Crystal record: LaLuSe3 (Pnma)

LaLuSe3 was modelled from LaLuO3 (Pnma) by replacing O by Se.

How was it computed?
The geometry is from HSE06 (VASP, 520 eV cutoff) under symmetry constraints. Values from r2SCAN (VASP) and the machine-learned potential MACE-MPA-0+D3(BJ) follow a separate relaxation.

Computing times, on virtual CPUs of a shared Intel Xeon server
Method | k-points | One run
HSE06 (VASP) | 2×2×2 | 31 min on 16 CPUs
r2SCAN (VASP) | 3×2×3 | 3.9 min on 16 CPUs
SCAN+rVV10 (VASP) | 3×2×3 | 8.6 min on 8 CPUs
r2SCAN+D4 (VASP) | 3×2×3 | 8 min on 8 CPUs
sX-LDA (VASP) | 2×1×2 | 10 min on 16 CPUs
MACE-MPA-0+D3(BJ) | n/a | 1 s on 1 CPU
One run is the wall time to compute the 20-atom cell from scratch, at fixed geometry with those k-points, plus any analysis of its bands, orbitals and charges, which differs between methods. Semilocal runs correct the energies, forces and stresses of HSE06 (VASP) for a coarse k-mesh, and a single run's time leaves them out.

The HSE06 k-mesh is coarse, which can put its gap about 0.1 eV off.

What does the calculation predict?
Property | Method and value
Band gap (eV) | HSE06 gives 2.77, r2SCAN gives 2.24
Formation energy (eV/atom) | HSE06 gives −2.192, r2SCAN gives −2.238, MACE-MPA-0+D3(BJ) gives −2.013
Volume per atom (Å³) | HSE06 gives 27.59, r2SCAN gives 27.56, MACE-MPA-0+D3(BJ) gives 26.43
Bulk modulus (GPa) | MACE-MPA-0+D3(BJ) gives 61
Harmonic-mean electron mass (m_e) | r2SCAN gives 1.098
Harmonic-mean hole mass (m_e) | r2SCAN gives 0.42

In HSE06 the gap is indirect; the valence edge is mainly Se p; the conduction edge is mainly La d and Lu d. PBEsol in the program GPAW has no result, as it didn't converge within the allowed steps.

What is known of its stability?
At 0 K, MACE-MPA-0+D3(BJ) finds no imaginary vibration in a supercell of 80 atoms.

Where are the atoms?
data_LaLuSe3
_symmetry_space_group_name_H-M 'Pnma'
_symmetry_Int_Tables_number 62
_cell_length_a 7.675
_cell_length_b 10.316
_cell_length_c 6.968
_cell_angle_alpha 90
_cell_angle_beta 90
_cell_angle_gamma 90
loop_
_atom_site_label
_atom_site_fract_x
_atom_site_fract_y
_atom_site_fract_z
Se1 0.0466 0.75 0.1405
Se2 0.3144 0.0682 0.1756
La1 0.0998 0.25 0.4601
Lu1 0 0 0

La has 6 Se at 2.99 to 3.19 Å; Lu has 6 Se at 2.76 to 2.80 Å.